Relaxed structures: Mo

The outermost plane of Mo on both faces of a (001) film of Mo was replaced by Ti, Ta or W. The film has 7 atoms in its cell. They relaxed, at the in-plane lattice that an earlier step gave it.

A (001) film of Mo, about 11 Å thick, relaxed in PBEsol (GPAW):
7
Lattice="3.128 0 0 0 3.128 0 0 0 22.3915" pbc="T T F"
Mo 1.564 1.564 6.65
Mo 0 0 8.039
Mo 1.564 1.564 9.634
Mo 0 0 11.196
Mo 1.564 1.564 12.757
Mo 0 0 14.352
Mo 1.564 1.564 15.742

A (001) film of Mo, about 11 Å thick, with Ti for the outermost Mo, relaxed in PBEsol (GPAW):
7
Lattice="3.128 0 0 0 3.128 0 0 0 22.0923" pbc="T T F"
Ti 1.564 1.564 6.459
Mo 0 0 7.916
Mo 1.564 1.564 9.482
Mo 0 0 11.046
Mo 1.564 1.564 12.611
Mo 0 0 14.176
Ti 1.564 1.564 15.634

A (001) film of Mo, about 11 Å thick, with Ta for the outermost Mo, relaxed in PBEsol (GPAW):
7
Lattice="3.128 0 0 0 3.128 0 0 0 22.0923" pbc="T T F"
Ta 1.564 1.564 6.398
Mo 0 0 7.911
Mo 1.564 1.564 9.482
Mo 0 0 11.046
Mo 1.564 1.564 12.61
Mo 0 0 14.181
Ta 1.564 1.564 15.694

A (001) film of Mo, about 11 Å thick, with W for the outermost Mo, relaxed in PBEsol (GPAW):
7
Lattice="3.128 0 0 0 3.128 0 0 0 22.0923" pbc="T T F"
W 1.564 1.564 6.496
Mo 0 0 7.889
Mo 1.564 1.564 9.484
Mo 0 0 11.046
Mo 1.564 1.564 12.608
Mo 0 0 14.203
W 1.564 1.564 15.597
